Crystal record: Mg6PtIn2 (P-62m)

This crystal was derived from Mg6RhIn2 (P-62m) by replacing Rh by Pt.

Our DFT code relaxed the cell in r2SCAN, with our DFT code's soft PAW datasets, plane waves to 500 eV, Gaussian smearing of 0.1 eV. A copy was also relaxed with PBEsol (our DFT code), the machine-learned potential MACE-MPA-0 and SCAN (VASP).

Computing times, on virtual CPUs of a shared AMD EPYC server
Method | k-points | One run
r2SCAN (our DFT code) | 5×5×10 | 71 s on 1 CPU
r2SCAN (VASP) | 5×5×10 | not given
PBEsol (our DFT code) | 5×5×10 | 46 s on 1 CPU
MS1 (VASP) | 5×5×10 | not given
SCAN (VASP) | 5×5×10 | not given
HSE06 (our DFT code) | 5×5×10 | 58 s on 8 CPUs
MACE-MPA-0 | n/a | under 1 s on 1 CPU
One run is the wall time to compute the 9-atom cell from scratch, at fixed geometry with those k-points, plus any analysis of its bands, orbitals and charges, which differs between methods.

The density of states is a broadened average over interpolated bands, and can be 20% or more from the value at the Fermi level itself.

data_Mg6PtIn2
_symmetry_space_group_name_H-M 'P-62m'
_symmetry_Int_Tables_number 189
_cell_length_a 7.993
_cell_length_b 7.993
_cell_length_c 3.441
_cell_angle_alpha 90
_cell_angle_beta 90
_cell_angle_gamma 120
loop_
_atom_site_label
_atom_site_fract_x
_atom_site_fract_y
_atom_site_fract_z
Mg1 0 0.3624 0
Mg2 0 0.7458 0.5
Pt1 0 0 0
In1 0.3333 0.6667 0.5

Property | r2SCAN | PBEsol | MACE-MPA-0 | SCAN
Formation energy (eV/atom) | −0.354 | −0.318 | −0.319 | −0.455
Volume per atom (Å³) | 21.15 | 20.94 | 21.79 | 20.82
Bulk modulus (GPa) | n/a | 49 | 41 | n/a
Density of states at E_F (states/eV per atom) | 0.30 | 0.33 | n/a | 0.31
Shear modulus (GPa) | n/a | 23 | 18 | n/a
Debye temperature from elasticity (K) | n/a | 255 | 231 | n/a
Highest phonon at Γ (cm⁻¹) | n/a | 261 | 235 | n/a

It has no band gap in r2SCAN. It has none in HSE06 either. With 6×6×13 k-points in place of 5×5×10, r2SCAN gives a density of states at E_F of 0.35 states/eV per atom.

At 0 K, PBEsol finds an imaginary vibration in a supercell of 144 atoms, which may only come from too few k-points.